Relaxed structures: In7AlAs3Sb5

One point defect at a time was put into In7AlAs3Sb5: Sb vacancy (site 5 of 5); Al interstitial; Sb interstitial. The perfect cell has 48 atoms. Its lattice was held, and the atoms relaxed.

In7AlAs3Sb5 (P3m1), relaxed in r2SCAN (our DFT code):
{"group": "P3m1", "cell": {"a": 4.471, "c": 29.493}, "sites": [["Al", "1b", "1/3", "2/3", 0.2503], ["As", "1b", "1/3", "2/3", 0.3341], ["As", "1b", "1/3", "2/3", 0.5836], ["As", "1c", "2/3", "1/3", 0.228], ["In", "1b", "1/3", "2/3", 0.0061], ["In", "1b", "1/3", "2/3", 0.4936], ["In", "1b", "1/3", "2/3", 0.7428], ["In", "1c", "2/3", "1/3", 0.1378], ["In", "1c", "2/3", "1/3", 0.3618], ["In", "1c", "2/3", "1/3", 0.6107], ["In", "1c", "2/3", "1/3", 0.8745], ["Sb", "1b", "1/3", "2/3", 0.1018], ["Sb", "1b", "1/3", "2/3", 0.8389], ["Sb", "1c", "2/3", "1/3", 0.4581], ["Sb", "1c", "2/3", "1/3", 0.7074], ["Sb", "1c", "2/3", "1/3", 0.9704]]}

In7AlAs3Sb5 (P3m1), relaxed in SG4 (VASP):
{"group": "P3m1", "cell": {"a": 4.447, "c": 29.264}, "sites": [["Al", "1c", "2/3", "1/3", 0.7503], ["As", "1b", "1/3", "2/3", 0.7709], ["As", "1c", "2/3", "1/3", 0.4166], ["As", "1c", "2/3", "1/3", 0.6658], ["In", "1b", "1/3", "2/3", 0.1252], ["In", "1b", "1/3", "2/3", 0.3901], ["In", "1b", "1/3", "2/3", 0.6392], ["In", "1b", "1/3", "2/3", 0.861], ["In", "1c", "2/3", "1/3", 0.2574], ["In", "1c", "2/3", "1/3", 0.5069], ["In", "1c", "2/3", "1/3", 0.993], ["Sb", "1b", "1/3", "2/3", 0.0293], ["Sb", "1b", "1/3", "2/3", 0.2931], ["Sb", "1b", "1/3", "2/3", 0.5425], ["Sb", "1c", "2/3", "1/3", 0.1612], ["Sb", "1c", "2/3", "1/3", 0.8974]]}

In7AlAs3Sb5 (P3m1), relaxed in r2SCAN+D4 (our DFT code):
{"group": "P3m1", "cell": {"a": 4.453, "c": 29.395}, "sites": [["Al", "1b", "1/3", "2/3", 0.2503], ["As", "1b", "1/3", "2/3", 0.334], ["As", "1b", "1/3", "2/3", 0.5836], ["As", "1c", "2/3", "1/3", 0.2282], ["In", "1b", "1/3", "2/3", 0.0062], ["In", "1b", "1/3", "2/3", 0.4936], ["In", "1b", "1/3", "2/3", 0.7428], ["In", "1c", "2/3", "1/3", 0.138], ["In", "1c", "2/3", "1/3", 0.3618], ["In", "1c", "2/3", "1/3", 0.6106], ["In", "1c", "2/3", "1/3", 0.8746], ["Sb", "1b", "1/3", "2/3", 0.1018], ["Sb", "1b", "1/3", "2/3", 0.8388], ["Sb", "1c", "2/3", "1/3", 0.458], ["Sb", "1c", "2/3", "1/3", 0.7073], ["Sb", "1c", "2/3", "1/3", 0.9704]]}

A neutral Sb vacancy (site 5 of 5) in In7AlAs3Sb5 (P3m1), 48-atom cell, relaxed in r2SCAN (our DFT code):
{"group": "P31m", "cell": {"a": 7.744, "c": 29.493}, "sites": [["Al", "1a", 0, 0, 0.2464], ["Al", "2b", "1/3", "2/3", 0.2416], ["As", "1a", 0, 0, 0.3306], ["As", "1a", 0, 0, 0.5836], ["As", "2b", "1/3", "2/3", 0.3269], ["As", "2b", "1/3", "2/3", 0.5831], ["As", "3c", 0, 0.3236, 0.2198], ["In", "1a", 0, 0, 0.0454], ["In", "1a", 0, 0, 0.4921], ["In", "1a", 0, 0, 0.7427], ["In", "2b", "1/3", "2/3", 0.0044], ["In", "2b", "1/3", "2/3", 0.4922], ["In", "2b", "1/3", "2/3", 0.7493], ["In", "3c", 0, 0.2932, 0.1275], ["In", "3c", 0, 0.3213, 0.8822], ["In", "3c", 0, 0.3347, 0.6118], ["In", "3c", 0, 0.3352, 0.3572], ["Sb", "1a", 0, 0, 0.8392], ["Sb", "2b", "1/3", "2/3", 0.1], ["Sb", "2b", "1/3", "2/3", 0.8471], ["Sb", "3c", 0, 0.2989, 0.9792], ["Sb", "3c", 0, 0.334, 0.4551], ["Sb", "3c", 0, 0.3386, 0.71]]}

A neutral Sb vacancy (site 5 of 5) in In7AlAs3Sb5 (P3m1), 48-atom cell, relaxed in PBEsol (our DFT code):
{"group": "P31m", "cell": {"a": 7.709, "c": 29.307}, "sites": [["Al", "1a", 0, 0, 0.7541], ["Al", "2b", "1/3", "2/3", 0.76], ["As", "1a", 0, 0, 0.4163], ["As", "1a", 0, 0, 0.6694], ["As", "2b", "1/3", "2/3", 0.4169], ["As", "2b", "1/3", "2/3", 0.6738], ["As", "3c", 0, 0.6764, 0.7804], ["In", "1a", 0, 0, 0.2577], ["In", "1a", 0, 0, 0.508], ["In", "1a", 0, 0, 0.9502], ["In", "2b", "1/3", "2/3", 0.2497], ["In", "2b", "1/3", "2/3", 0.5079], ["In", "2b", "1/3", "2/3", 0.9962], ["In", "3c", 0, 0.6642, 0.6441], ["In", "3c", 0, 0.6652, 0.388], ["In", "3c", 0, 0.6803, 0.117], ["In", "3c", 0, 0.7089, 0.8728], ["Sb", "1a", 0, 0, 0.1611], ["Sb", "2b", "1/3", "2/3", 0.1519], ["Sb", "2b", "1/3", "2/3", 0.9001], ["Sb", "3c", 0, 0.6602, 0.2898], ["Sb", "3c", 0, 0.6659, 0.5456], ["Sb", "3c", 0, 0.7079, 0.0199]]}

A neutral Sb vacancy (site 5 of 5) in In7AlAs3Sb5 (P3m1), 48-atom cell, relaxed in r2SCAN+D4 (our DFT code):
{"group": "P31m", "cell": {"a": 7.713, "c": 29.395}, "sites": [["Al", "1a", 0, 0, 0.7538], ["Al", "2b", "1/3", "2/3", 0.7588], ["As", "1a", 0, 0, 0.4163], ["As", "1a", 0, 0, 0.6696], ["As", "2b", "1/3", "2/3", 0.4169], ["As", "2b", "1/3", "2/3", 0.6734], ["As", "3c", 0, 0.3235, 0.7804], ["In", "1a", 0, 0, 0.2575], ["In", "1a", 0, 0, 0.5079], ["In", "1a", 0, 0, 0.9533], ["In", "2b", "1/3", "2/3", 0.2503], ["In", "2b", "1/3", "2/3", 0.5078], ["In", "2b", "1/3", "2/3", 0.9957], ["In", "3c", 0, 0.2917, 0.8727], ["In", "3c", 0, 0.3206, 0.1175], ["In", "3c", 0, 0.3348, 0.3881], ["In", "3c", 0, 0.3354, 0.643], ["Sb", "1a", 0, 0, 0.161], ["Sb", "2b", "1/3", "2/3", 0.1526], ["Sb", "2b", "1/3", "2/3", 0.9], ["Sb", "3c", 0, 0.2971, 0.0205], ["Sb", "3c", 0, 0.334, 0.5451], ["Sb", "3c", 0, 0.3391, 0.29]]}

A neutral Al interstitial in In7AlAs3Sb5 (P3m1), 48-atom cell, relaxed in r2SCAN (our DFT code):
{"group": "P31m", "cell": {"a": 7.744, "c": 29.493}, "sites": [["Al", "1a", 0, 0, 0.649], ["Al", "3c", 0, 0.3329, 0.2502], ["As", "3c", 0, 0.2957, 0.5838], ["As", "3c", 0, 0.3324, 0.3345], ["As", "3c", 0, 0.6665, 0.2287], ["In", "3c", 0, 0.3251, 0.4929], ["In", "3c", 0, 0.3329, 0.0072], ["In", "3c", 0, 0.338, 0.7443], ["In", "3c", 0, 0.6244, 0.6083], ["In", "3c", 0, 0.6655, 0.3608], ["In", "3c", 0, 0.6658, 0.8759], ["In", "3c", 0, 0.6666, 0.1386], ["Sb", "3c", 0, 0.3326, 0.8401], ["Sb", "3c", 0, 0.3332, 0.1028], ["Sb", "3c", 0, 0.6607, 0.458], ["Sb", "3c", 0, 0.6663, 0.9716], ["Sb", "3c", 0, 0.6727, 0.7056]]}

A neutral Al interstitial in In7AlAs3Sb5 (P3m1), 48-atom cell, relaxed in PBEsol (our DFT code):
{"group": "P31m", "cell": {"a": 7.709, "c": 29.307}, "sites": [["Al", "1a", 0, 0, 0.3531], ["Al", "3c", 0, 0.6672, 0.7499], ["As", "3c", 0, 0.3336, 0.7709], ["As", "3c", 0, 0.6679, 0.665], ["As", "3c", 0, 0.7154, 0.4156], ["In", "3c", 0, 0.3335, 0.8613], ["In", "3c", 0, 0.3348, 0.1243], ["In", "3c", 0, 0.3348, 0.6388], ["In", "3c", 0, 0.3857, 0.392], ["In", "3c", 0, 0.6585, 0.2562], ["In", "3c", 0, 0.6671, 0.9928], ["In", "3c", 0, 0.6775, 0.5065], ["Sb", "3c", 0, 0.3234, 0.2952], ["Sb", "3c", 0, 0.3338, 0.0286], ["Sb", "3c", 0, 0.3415, 0.5415], ["Sb", "3c", 0, 0.6669, 0.897], ["Sb", "3c", 0, 0.6678, 0.1603]]}

A neutral Al interstitial in In7AlAs3Sb5 (P3m1), 48-atom cell, relaxed in SG4 (VASP):
{"group": "P31m", "cell": {"a": 7.703, "c": 29.264}, "sites": [["Al", "1a", 0, 0, 0.3536], ["Al", "3c", 0, 0.3328, 0.7498], ["As", "3c", 0, 0.28, 0.4154], ["As", "3c", 0, 0.3321, 0.6649], ["As", "3c", 0, 0.6663, 0.7703], ["In", "3c", 0, 0.3208, 0.5062], ["In", "3c", 0, 0.3327, 0.9926], ["In", "3c", 0, 0.3425, 0.2567], ["In", "3c", 0, 0.6105, 0.3926], ["In", "3c", 0, 0.665, 0.1244], ["In", "3c", 0, 0.6651, 0.6389], ["In", "3c", 0, 0.6666, 0.8608], ["Sb", "3c", 0, 0.3321, 0.1606], ["Sb", "3c", 0, 0.3332, 0.8967], ["Sb", "3c", 0, 0.6571, 0.5414], ["Sb", "3c", 0, 0.6661, 0.0285], ["Sb", "3c", 0, 0.6779, 0.2959]]}

A neutral Al interstitial in In7AlAs3Sb5 (P3m1), 48-atom cell, relaxed in r2SCAN+D4 (our DFT code):
{"group": "P31m", "cell": {"a": 7.713, "c": 29.395}, "sites": [["Al", "1a", 0, 0, 0.3523], ["Al", "3c", 0, 0.3329, 0.7497], ["As", "3c", 0, 0.292, 0.416], ["As", "3c", 0, 0.3323, 0.6653], ["As", "3c", 0, 0.6664, 0.7711], ["In", "3c", 0, 0.3244, 0.5068], ["In", "3c", 0, 0.333, 0.9927], ["In", "3c", 0, 0.3391, 0.2558], ["In", "3c", 0, 0.6206, 0.3918], ["In", "3c", 0, 0.6654, 0.639], ["In", "3c", 0, 0.6657, 0.1241], ["In", "3c", 0, 0.6665, 0.8612], ["Sb", "3c", 0, 0.3325, 0.1601], ["Sb", "3c", 0, 0.3332, 0.8972], ["Sb", "3c", 0, 0.6601, 0.5419], ["Sb", "3c", 0, 0.6663, 0.0286], ["Sb", "3c", 0, 0.6737, 0.2947]]}

A neutral Sb interstitial in In7AlAs3Sb5 (P3m1), 48-atom cell, spin-polarized, relaxed in r2SCAN (our DFT code):
49
Lattice="7.7436 0 0 3.8718 6.7062 0 0 0 29.4932" pbc="T T T"
Sb 5.147 0.083 0.802
Sb 9.018 2.321 0.821
Sb 5.146 4.556 0.817
In 5.118 0.095 3.609
In 8.998 2.333 3.636
In 5.127 4.575 3.629
Sb 6.406 2.33 4.647
Sb 2.548 0.102 4.675
Sb 10.287 4.579 4.655
In 2.558 0.148 7.495
In 6.387 2.352 7.458
In 10.261 4.627 7.468
Sb 8.968 2.385 8.474
Sb 5.117 4.612 8.476
Sb 5.117 0.135 8.564
In 8.773 2.506 11.265
In 5.03 4.399 11.262
In 5.164 0.007 11.391
As 6.218 2.278 12.193
As 10.302 4.47 12.177
Sb 0.996 0.232 12.816
As 7.141 5.571 12.771
In 6.489 2.324 14.845
In 2.654 4.501 14.831
In 6.598 6.636 15.296
Sb 1.337 2.299 15.942
Sb 5.382 0.042 16.033
Sb 5.151 4.422 16.093
In 9.054 2.29 18.808
In 5.224 0.035 18.873
In 5.173 4.478 18.916
As 2.613 0.041 19.622
As 6.497 2.267 19.686
As 2.598 4.498 19.69
Al 2.611 0.05 22.1
Al 6.49 2.277 22.144
Al 10.345 4.511 22.147
As 5.185 0.046 22.766
As 1.32 2.275 22.771
As 5.192 4.521 22.758
In 5.164 0.06 25.418
In 9.042 2.29 25.419
In 5.17 4.534 25.409
Sb 2.584 0.06 26.468
Sb 6.456 2.299 26.46
Sb 10.33 4.532 26.458
In 2.562 0.085 29.273
In 6.441 2.323 29.269
In 10.312 4.551 29.267

A neutral Sb interstitial in In7AlAs3Sb5 (P3m1), 48-atom cell, spin-polarized, relaxed in PBEsol (our DFT code):
49
Lattice="7.7091 0 0 3.8546 6.6763 0 0 0 29.3074" pbc="T T T"
Sb 5.127 0.077 0.789
Sb 8.972 2.307 0.801
Sb 5.118 4.522 0.812
In 5.109 0.087 3.582
In 8.953 2.321 3.6
In 5.102 4.534 3.611
Sb 2.538 0.096 4.619
Sb 6.384 2.307 4.64
Sb 10.238 4.546 4.639
In 2.56 0.149 7.418
In 6.374 2.329 7.444
In 10.213 4.591 7.443
Sb 5.106 4.599 8.41
Sb 5.089 0.124 8.524
Sb 8.946 2.35 8.457
In 8.778 2.461 11.247
In 5.013 4.435 11.185
In 5.069 0.036 11.343
As 6.195 2.287 12.083
As 10.248 4.502 12.094
As 7.077 5.505 12.742
Sb 0.921 0.233 12.874
In 6.46 2.373 14.719
In 2.662 4.509 14.73
In 6.638 6.624 15.256
Sb 1.342 2.305 15.806
Sb 5.433 0.082 15.951
Sb 5.136 4.435 16.009
In 9.004 2.269 18.679
In 5.195 0.03 18.781
In 5.143 4.449 18.826
As 2.593 0.038 19.47
As 6.467 2.25 19.548
As 10.282 4.466 19.546
Al 2.595 0.05 21.958
Al 6.46 2.265 22.014
Al 10.292 4.485 22.012
As 5.156 0.043 22.596
As 1.311 2.26 22.608
As 5.165 4.5 22.583
In 5.133 0.05 25.23
In 9.001 2.267 25.239
In 5.145 4.51 25.218
Sb 2.569 0.048 26.293
Sb 6.421 2.282 26.266
Sb 10.282 4.504 26.268
In 2.547 0.073 29.084
In 6.405 2.308 29.058
In 10.265 4.525 29.059

A neutral Sb interstitial in In7AlAs3Sb5 (P3m1), 48-atom cell, spin-polarized, relaxed in r2SCAN+D4 (our DFT code):
49
Lattice="7.7132 0 0 3.8566 6.6799 0 0 0 29.3953" pbc="T T T"
Sb 5.127 0.085 0.797
Sb 8.983 2.315 0.819
Sb 5.125 4.539 0.816
In 5.101 0.095 3.594
In 8.962 2.326 3.623
In 5.106 4.556 3.617
Sb 6.381 2.32 4.636
Sb 10.246 4.562 4.645
Sb 2.539 0.102 4.655
In 6.364 2.344 7.437
In 10.22 4.612 7.449
In 2.551 0.15 7.463
Sb 8.936 2.374 8.449
Sb 5.1 4.599 8.447
Sb 5.095 0.137 8.542
In 8.742 2.479 11.23
In 5.017 4.384 11.221
In 8.989 6.678 11.358
As 6.19 2.26 12.148
As 10.264 4.443 12.129
As 7.113 5.531 12.745
Sb 0.986 0.221 12.792
In 6.465 2.323 14.788
In 2.65 4.486 14.773
In 6.58 6.618 15.259
Sb 1.333 2.298 15.889
Sb 5.374 0.046 15.981
Sb 5.132 4.407 16.043
In 9.016 2.283 18.744
In 5.203 0.035 18.809
In 5.15 4.46 18.855
As 2.6 0.043 19.554
As 6.47 2.258 19.621
As 10.298 4.481 19.626
Al 2.6 0.051 22.027
Al 6.463 2.268 22.073
Al 10.303 4.494 22.077
As 5.163 0.047 22.686
As 1.314 2.266 22.69
As 5.17 4.504 22.677
In 5.141 0.06 25.329
In 9.005 2.28 25.329
In 5.149 4.517 25.319
Sb 2.572 0.06 26.38
Sb 6.43 2.291 26.37
Sb 10.289 4.515 26.367
In 2.551 0.087 29.175
In 6.415 2.317 29.168
In 10.272 4.535 29.165
